Relaxed structures: MgCdZnS3

In MgCdZnS3, one Cd atom in 6 (site 2 of 2) was replaced by Ga, In or Hg. All runs used one cell of 36 atoms, in which the atoms and the lattice relaxed.

Ga substituting for Cd (site 2 of 2) in MgCdZnS3 (P3m1), 1 in 6, relaxed in PBE (GPAW) (doubtful):
{"group": "P31m", "cell": {"a": 6.942, "c": 19.8}, "sites": [["Cd", "2b", "1/3", "2/3", 0.8356], ["Cd", "3c", 0, 0.3335, 0.5017], ["Ga", "1a", 0, 0, 0.8347], ["Mg", "1a", 0, 0, 0.3269], ["Mg", "2b", "1/3", "2/3", 0.3268], ["Mg", "3c", 0, 0.3329, 0.0057], ["S", "1a", 0, 0, 0.4512], ["S", "1a", 0, 0, 0.9606], ["S", "2b", "1/3", "2/3", 0.4511], ["S", "2b", "1/3", "2/3", 0.9642], ["S", "3c", 0, 0.333, 0.1299], ["S", "3c", 0, 0.3343, 0.6312], ["S", "3c", 0, 0.6667, 0.2858], ["S", "3c", 0, 0.6809, 0.7869], ["Zn", "3c", 0, 0.6665, 0.1669], ["Zn", "3c", 0, 0.6685, 0.6657]]}

In substituting for Cd (site 2 of 2) in MgCdZnS3 (P3m1), 1 in 6, relaxed in PBE (GPAW):
{"group": "P31m", "cell": {"a": 6.962, "c": 19.916}, "sites": [["Cd", "2b", "1/3", "2/3", 0.8362], ["Cd", "3c", 0, 0.3332, 0.5002], ["In", "1a", 0, 0, 0.8365], ["Mg", "1a", 0, 0, 0.3269], ["Mg", "2b", "1/3", "2/3", 0.3269], ["Mg", "3c", 0, 0.3368, 0.0082], ["S", "1a", 0, 0, 0.4503], ["S", "1a", 0, 0, 0.9699], ["S", "2b", "1/3", "2/3", 0.4504], ["S", "2b", "1/3", "2/3", 0.9646], ["S", "3c", 0, 0.3324, 0.629], ["S", "3c", 0, 0.3343, 0.1318], ["S", "3c", 0, 0.6649, 0.7832], ["S", "3c", 0, 0.6668, 0.2865], ["Zn", "3c", 0, 0.6658, 0.6631], ["Zn", "3c", 0, 0.6669, 0.1682]]}

Hg substituting for Cd (site 2 of 2) in MgCdZnS3 (P3m1), 1 in 6, relaxed in PBE (GPAW):
{"group": "P31m", "cell": {"a": 6.958, "c": 19.778}, "sites": [["Cd", "2b", "1/3", "2/3", 0.8351], ["Cd", "3c", 0, 0.3333, 0.5013], ["Hg", "1a", 0, 0, 0.8369], ["Mg", "1a", 0, 0, 0.3268], ["Mg", "2b", "1/3", "2/3", 0.3268], ["Mg", "3c", 0, 0.335, 0.0056], ["S", "1a", 0, 0, 0.4511], ["S", "1a", 0, 0, 0.9667], ["S", "2b", "1/3", "2/3", 0.4511], ["S", "2b", "1/3", "2/3", 0.964], ["S", "3c", 0, 0.3332, 0.6304], ["S", "3c", 0, 0.3336, 0.1303], ["S", "3c", 0, 0.6638, 0.7847], ["S", "3c", 0, 0.6667, 0.2861], ["Zn", "3c", 0, 0.6668, 0.1671], ["Zn", "3c", 0, 0.6669, 0.666]]}
